Relaxed structures: Ag5In3

In Ag5In3, one Ag atom in 20 (site 2 of 3) was replaced by Zn, Pt or Pb. All runs used one cell of 32 atoms, in which the atoms and the lattice relaxed.

Zn substituting for Ag (site 2 of 3) in Ag5In3 (P-3m1), 1 in 20, relaxed in PBE:
{"group": "P-3m1", "cell": {"a": 6.2, "c": 20.212}, "sites": [["Ag", "2c", 0, 0, 0.226], ["Ag", "2d", "1/3", "2/3", 0.1132], ["Ag", "3e", 0, 0.5, 0], ["Ag", "6i", 0.0026, 0.5013, 0.775], ["Ag", "6i", 0.1634, 0.3268, 0.889], ["In", "1b", 0, 0, 0.5], ["In", "2d", "1/3", "2/3", 0.6503], ["In", "3f", 0, 0.5, 0.5], ["In", "6i", 0.1668, 0.3337, 0.3496], ["Zn", "1a", 0, 0, 0]]}

Pt substituting for Ag (site 2 of 3) in Ag5In3 (P-3m1), 1 in 20, relaxed in PBE:
{"group": "P-3m1", "cell": {"a": 6.211, "c": 20.149}, "sites": [["Ag", "2c", 0, 0, 0.2252], ["Ag", "2d", "1/3", "2/3", 0.1132], ["Ag", "3e", 0, 0.5, 0], ["Ag", "6i", 0.0048, 0.5024, 0.7757], ["Ag", "6i", 0.1635, 0.3269, 0.8891], ["In", "1b", 0, 0, 0.5], ["In", "2d", "1/3", "2/3", 0.6489], ["In", "3f", 0, 0.5, 0.5], ["In", "6i", 0.1668, 0.3335, 0.3478], ["Pt", "1a", 0, 0, 0]]}

Pb substituting for Ag (site 2 of 3) in Ag5In3 (P-3m1), 1 in 20, relaxed in PBE:
{"group": "P-3m1", "cell": {"a": 6.27, "c": 20.22}, "sites": [["Ag", "2c", 0, 0, 0.2257], ["Ag", "2d", "1/3", "2/3", 0.1141], ["Ag", "3e", 0, 0.5, 0], ["Ag", "6i", 0.0039, 0.502, 0.2287], ["Ag", "6i", 0.1739, 0.3478, 0.8836], ["In", "1b", 0, 0, 0.5], ["In", "2d", "1/3", "2/3", 0.649], ["In", "3f", 0, 0.5, 0.5], ["In", "6i", 0.1664, 0.3328, 0.3503], ["Pb", "1a", 0, 0, 0]]}
